Crystal record: Ba3HfTi2O9 (Cmm2)

The starting structure is that of BaTiO3 (R3m), with 1/3 of the Ti replaced by Hf in one ordered arrangement.

VASP relaxed the cell in PBEsol, with PBE PAW potentials (O, Ti_sv, Ba_sv, Hf_pv), a 520 eV cutoff, Gaussian smearing of 0.02 eV. That geometry also served for the hybrid PBE0 (our DFT code). A copy was also relaxed with the machine-learned potential SevenNet-0+D3(BJ).

Computing times, on virtual CPUs of a shared Intel Xeon (Granite Rapids) server
Method | k-points | One run
PBEsol (VASP) | 5×5×6 | not given
r2SCAN (our DFT code) | 5×5×6 | 88 s on 2 CPUs
PBE0 (our DFT code) | 3×3×4 | 5 min on 2 CPUs
SevenNet-0+D3(BJ) | n/a | under 1 s on 1 CPU
One run is the wall time to compute the 15-atom cell from scratch, at fixed geometry with those k-points, plus any analysis of its bands, orbitals and charges, which differs between methods.

data_Ba3HfTi2O9
_symmetry_space_group_name_H-M 'Cmm2'
_symmetry_Int_Tables_number 35
_cell_length_a 5.687
_cell_length_b 17.064
_cell_length_c 4.131
_cell_angle_alpha 90
_cell_angle_beta 90
_cell_angle_gamma 90
loop_
_atom_site_label
_atom_site_fract_x
_atom_site_fract_y
_atom_site_fract_z
O1 0.25 0.25 0.5147
O2 0 0.3318 0.0305
O3 0.2578 0.0863 0.5131
O4 0 0 0.0082
Ti1 0 0.3319 0.4722
Ba1 0 0.1693 0.9937
Ba2 0 0.5 0.999
Hf1 0 0 0.5051

Hf has 6 O at 2.05 to 2.08 Å; Ti has 6 O at 1.82 to 2.31 Å.

Property | Method and value
Band gap (eV) | PBEsol gives 2.14, PBE0 gives 4.51
Formation energy (eV/atom) | PBEsol gives −3.308, SevenNet-0+D3(BJ) gives −3.317
Volume per atom (Å³) | PBEsol gives 13.36, SevenNet-0+D3(BJ) gives 13.64
Bulk modulus (GPa) | SevenNet-0+D3(BJ) gives 137
Harmonic-mean electron mass (m_e) | PBEsol gives 0.629
Shear modulus (GPa) | SevenNet-0+D3(BJ) gives 87

In PBEsol the gap is indirect; the valence edge is mainly O p; the conduction edge is mainly Ti d.

At 0 K, PBEsol in our DFT code finds no imaginary vibration at the zone centre.